Relaxed structures: FeNiSe4

Sheets with different numbers of (100) layers were taken from layered FeNiSe4, stacked as in the bulk. Indices refer to the conventional cell of the ordered crystal (C2/m). On the hexagonal axes of the simpler crystal in which Fe and Ni aren't told apart, (100) is of the type {0001}. Each sheet stands free in vacuum, and its atoms and in-plane lattice relaxed.

FeNiSe4 (C2/m), spin-polarized, relaxed in rVV10:
{"group": "C2/m", "cell": {"a": 12.158, "b": 3.519, "c": 6.276, "beta": 120.34}, "sites": [["Fe", "2d", 0, 0.5, 0.5], ["Ni", "2a", 0, 0, 0], ["Se", "4i", 0.1218, 0.5, 0.2916], ["Se", "4i", 0.1236, 0, 0.7903]]}

A sheet of FeNiSe4 (C2/m), 1 layer, spin-polarized, relaxed in r2SCAN+rVV10:
6
Lattice="6.0168 0 0 0 3.397 0 0 0 15.5939" pbc="T T F"
Se 1.965 0 6.453
Se 5.003 1.698 6.479
Ni 0 0 7.797
Fe 3.008 1.698 7.797
Se 4.051 0 9.14
Se 1.014 1.698 9.115

A sheet of FeNiSe4 (C2/m), 1 layer, spin-polarized, relaxed in rVV10:
6
Lattice="6.102 0 0 0 3.4187 0 0 0 15.5939" pbc="T T F"
Se 2.01 0 6.423
Se 5.062 1.709 6.445
Ni 0 0 7.797
Fe 3.051 1.709 7.797
Se 1.04 1.709 9.148
Se 4.092 0 9.171

A sheet of FeNiSe4 (C2/m), 2 layers, spin-polarized, relaxed in rVV10:
12
Lattice="6.2008 0 0 0 3.4706 0 0 0 20.8405" pbc="T T F"
Se 2.02 0 6.397
Se 5.118 1.735 6.442
Ni 6.184 0 7.763
Fe 3.072 1.735 7.753
Se 4.129 0 9.065
Se 1.042 1.735 9.062
Se 2.126 0 11.778
Se 5.24 1.735 11.775
Fe 0.096 0 13.088
Ni 3.185 1.735 13.078
Se 4.25 0 14.399
Se 1.148 1.735 14.444
